Relaxed structures: WGeSi

Films of WGeSi with (110) faces were cut to different thicknesses. Each has the bulk's composition, and bare surfaces. The in-plane lattice was held at the bulk's, and all atoms relaxed.

The (110) surface of WGeSi (I4mm), 13.8 Å film, relaxed in PBEsol (GPAW):
18
Lattice="4.6225 0.0009 0 -2.2948 3.9928 0 0 0 24.5081" pbc="T T F"
Ge 1.227 3.361 6.321
Si 1.109 0.638 6.504
W -1.121 2.011 6.633
W 0.009 0.005 8.839
Ge 2.318 1.333 8.782
Si -0.007 2.652 8.76
Si 1.126 0.647 11.093
W -1.135 2.004 11.114
Ge 1.161 3.323 11.103
W 0.013 0.007 13.394
Ge 2.308 1.327 13.405
Si -0.022 2.643 13.415
Si 1.141 0.656 15.748
W -1.138 2.002 15.669
Ge 1.171 3.329 15.726
W 0.026 0.015 17.875
Si -0.038 2.634 18.004
Ge 2.374 1.365 18.187

The (110) surface of WGeSi (I4mm), 18.4 Å film, relaxed in PBEsol (GPAW):
24
Lattice="4.6225 0.0009 0 -2.2948 3.9928 0 0 0 29.1113" pbc="T T F"
Ge 1.228 3.362 6.322
Si 1.112 0.639 6.505
W -1.118 2.013 6.639
W 0.011 0.006 8.842
Ge 2.318 1.332 8.781
Si -0.002 2.655 8.76
Si 1.128 0.648 11.089
W -1.132 2.005 11.115
Ge 1.164 3.325 11.097
W 0.014 0.008 13.406
Ge 2.314 1.33 13.4
Si -0.022 2.643 13.401
Si 1.125 0.647 15.71
W -1.133 2.005 15.705
Ge 1.167 3.327 15.711
W 0.015 0.009 17.996
Ge 2.311 1.328 18.015
Si -0.019 2.645 18.022
W -1.137 2.003 20.269
Ge 1.171 3.329 20.331
Si 1.146 0.658 20.351
W 0.029 0.017 22.473
Si -0.036 2.635 22.606
Ge 2.376 1.366 22.789
